Crystal record: InGa4AsSb4 (Imm2)

The starting structure is that of GaSb (F-43m), with 1/5 of the Sb replaced by As and 1/5 of the Ga replaced by In in one ordered arrangement.

Method
HSE06: hybrid DFT, gave the structure
r2SCAN: meta-GGA DFT, relaxed for itself
r2SCAN+SOC: meta-GGA DFT, at the HSE06 geometry
HISS+SOC: hybrid DFT, at the HSE06 geometry

Computing times, on virtual CPUs of a shared AMD EPYC server
Method | k-points | One run
HSE06 | 5×5×5 | 79 s on 6 CPUs
r2SCAN | 5×5×5 | 1.9 min on 1 CPU
r2SCAN+SOC | 5×5×5 | 2.5 min on 2 CPUs
HISS+SOC | 3×3×3 | 2.8 min on 6 CPUs
One run is the wall time to compute the 10-atom cell from scratch, at fixed geometry with those k-points, plus any analysis of its bands, orbitals and charges, which differs between methods.

HISS is a doubly range-separated hybrid on PBE, with exact exchange only at middle range.

Structure
The crystal is orthorhombic (Imm2). Its primitive cell in extended XYZ format, in Å:
10
Lattice="-4.3477 0 0 0 0 -6.1265 2.1739 -10.8078 -3.0632" pbc="T T T"
Ga 0 -8.727 -6.157
Ga 0 -4.383 -6.17
Ga -2.174 -6.425 -3.106
Ga -2.174 -2.081 -3.094
As -2.174 0 -4.435
In 0 0 -5.962
Sb 0 -6.548 -7.705
Sb 0 -2.217 -1.573
Sb -2.174 -8.591 -4.636
Sb -2.174 -4.26 -4.642

In has 2 As at 2.66 and 2 Sb at 2.82 Å.

Properties
Property | Method and value
Band gap (eV) | HSE06 gives 0.64, r2SCAN gives 0.33, r2SCAN+SOC gives 0.12, HISS+SOC gives 0.74
Formation energy (eV/atom) | HSE06 gives −0.269, r2SCAN gives −0.262
Volume per atom (Å³) | HSE06 gives 28.79, r2SCAN gives 28.71
Harmonic-mean electron mass (m_e) | r2SCAN gives 0.021
Harmonic-mean hole mass (m_e) | r2SCAN gives 0.05

PBEsol in a DFT program disagrees on the formation energy, giving −0.134 eV/atom.

Stability
At 0 K, PBEsol in a DFT program finds no imaginary vibration at the zone centre.